Relaxed structures: SbB2As3

Biaxial strain was applied to SbB2As3 in the (0001) plane. Positive strain is tensile. Indices refer to the conventional cell of the ordered crystal (P-6m2). The atoms and the rest of the lattice relaxed, so that the only stress is the imposed one.

SbB2As3 (P-6m2), -2% biaxial strain in the (0001) plane, relaxed in PBE+D3(BJ) (GPAW) (doubtful: the k-mesh, or the interpolation on it, may be too coarse):
{"group": "P-6m2", "cell": {"a": 3.373, "c": 24.107}, "sites": [["As", "1c", "1/3", "2/3", 0], ["As", "1f", "2/3", "1/3", 0.5], ["As", "2h", "1/3", "2/3", 0.3726], ["As", "2i", "2/3", "1/3", 0.1466], ["B", "1a", 0, 0, 0], ["B", "1b", 0, 0, 0.5], ["B", "2g", 0, 0, 0.1459], ["Sb", "2g", 0, 0, 0.2953]]}

SbB2As3 (P-6m2), -1% biaxial strain in the (0001) plane, relaxed in PBE+D3(BJ) (GPAW) (doubtful):
{"group": "P-6m2", "cell": {"a": 3.407, "c": 24.248}, "sites": [["As", "1c", "1/3", "2/3", 0], ["As", "1f", "2/3", "1/3", 0.5], ["As", "2h", "1/3", "2/3", 0.3705], ["As", "2i", "2/3", "1/3", 0.1456], ["B", "1a", 0, 0, 0], ["B", "1b", 0, 0, 0.5], ["B", "2g", 0, 0, 0.1433], ["Sb", "2g", 0, 0, 0.2983]]}

SbB2As3 (P-6m2), +1% biaxial strain in the (0001) plane, relaxed in PBE+D3(BJ) (GPAW) (doubtful: the k-mesh, or the interpolation on it, may be too coarse):
{"group": "P-6m2", "cell": {"a": 3.476, "c": 24.256}, "sites": [["As", "1c", "1/3", "2/3", 0], ["As", "1f", "2/3", "1/3", 0.5], ["As", "2h", "1/3", "2/3", 0.3688], ["As", "2i", "2/3", "1/3", 0.1454], ["B", "1a", 0, 0, 0], ["B", "1b", 0, 0, 0.5], ["B", "2g", 0, 0, 0.1429], ["Sb", "2g", 0, 0, 0.299]]}

SbB2As3 (P-6m2), +2% biaxial strain in the (0001) plane, relaxed in PBE+D3(BJ) (GPAW) (doubtful: the k-mesh, or the interpolation on it, may be too coarse):
{"group": "P-6m2", "cell": {"a": 3.51, "c": 24.194}, "sites": [["As", "1c", "1/3", "2/3", 0], ["As", "1f", "2/3", "1/3", 0.5], ["As", "2h", "1/3", "2/3", 0.369], ["As", "2i", "2/3", "1/3", 0.1457], ["B", "1a", 0, 0, 0], ["B", "1b", 0, 0, 0.5], ["B", "2g", 0, 0, 0.1429], ["Sb", "2g", 0, 0, 0.2995]]}

SbB2As3 (P-6m2), +2% biaxial strain in the (0001) plane, other dimensions held, relaxed in PBE+D3(BJ) (GPAW) (doubtful):
{"group": "P-6m2", "cell": {"a": 3.51, "c": 24.288}, "sites": [["As", "1c", "1/3", "2/3", 0], ["As", "1f", "2/3", "1/3", 0.5], ["As", "2h", "1/3", "2/3", 0.3688], ["As", "2i", "2/3", "1/3", 0.1457], ["B", "1a", 0, 0, 0], ["B", "1b", 0, 0, 0.5], ["B", "2g", 0, 0, 0.1431], ["Sb", "2g", 0, 0, 0.2997]]}
